Hexagonal GdAl3C3 from first principles

The starting structure is Materials Project mp-1104806.

Method
VASP relaxed the atoms and the lattice in PBE+U, with PBE PAW potentials (C, Al, Gd), a 520 eV cutoff, Gaussian smearing of 0.1 eV, U = 6 eV on Gd f and 9×9×2 k-points along the computed cell's own vectors. The spins are collinear and spin–orbit coupling is left out, so no moment has an orbital part. An atom's moment is the part within a sphere round it, so the atoms' moments needn't add up to the cell's. In a test, a search of spin orders like the one below ended with antiparallel spins for three in four known antiferromagnets, and with parallel ones for seven in eight ferromagnets.

Computing times, on virtual CPUs of a shared server
Method | k-points | Work | Runs | Total CPU time
PBE+U (VASP) | 9×9×2 | 1 cell of 14 atoms, relaxed | 5 | 19 h
A total includes any relaxation, mostly from another method's geometry, and further runs for band edges, spin states, other properties or references, whose cells and meshes can differ.

The PBE+U formation energy is against the pure elements, each relaxed by the same method, and has no fitted corrections. In a test on known compounds, such values lay typically 0.05 eV per atom from measured enthalpies, and over 0.18 in one case of ten. It doesn't show whether the crystal is stable against other compounds.

Structure
The crystal is hexagonal (P63/mmc). Its 14-atom cell in fractional coordinates:
a, b, c = 3.451, 3.451, 17.463 Å; α, β, γ = 90°, 90°, 120°
C 0.6667 0.3333 0.4051
C 0.3333 0.6667 0.5949
C 0.3333 0.6667 0.9051
C 0.6667 0.3333 0.0949
C 0.6667 0.3333 0.75
C 0.3333 0.6667 0.25
Al 0.6667 0.3333 0.8654
Al 0.3333 0.6667 0.1346
Al 0.3333 0.6667 0.3654
Al 0.6667 0.3333 0.6346
Al 0.6667 0.3333 0.25
Al 0.3333 0.6667 0.75
Gd 0 0 0
Gd 0 0 0.5

Spin moments in μB, in the same order of atoms:
PBE+U: −0.04 −0.04 −0.04 −0.04 −0.01 −0.01 0.00 0.00 0.00 0.00 0.00 0.00 6.88 6.88

Results
Net spin moment of the 14-atom cell: PBE+U gives 14.02 μB
Formation energy: PBE+U gives −0.242 eV/atom
Volume: PBE+U gives 12.87 Å³ per atom

In PBE+U the state given has parallel spins, and no gap or one of under 0.1 eV. Its spins started with sizes of 7 μB on Gd. The crystal was first relaxed from a start with parallel spins, and two other patterns of signs were then tried at that geometry. The first state is the one given. The nearest other had antiparallel spins that cancel, and lay 1 meV per atom of Gd above it. So small a difference leaves the true order open. The relaxation kept the symmetry of the atoms and their starting spins. Any distortions of under 0.02 Å were then averaged out.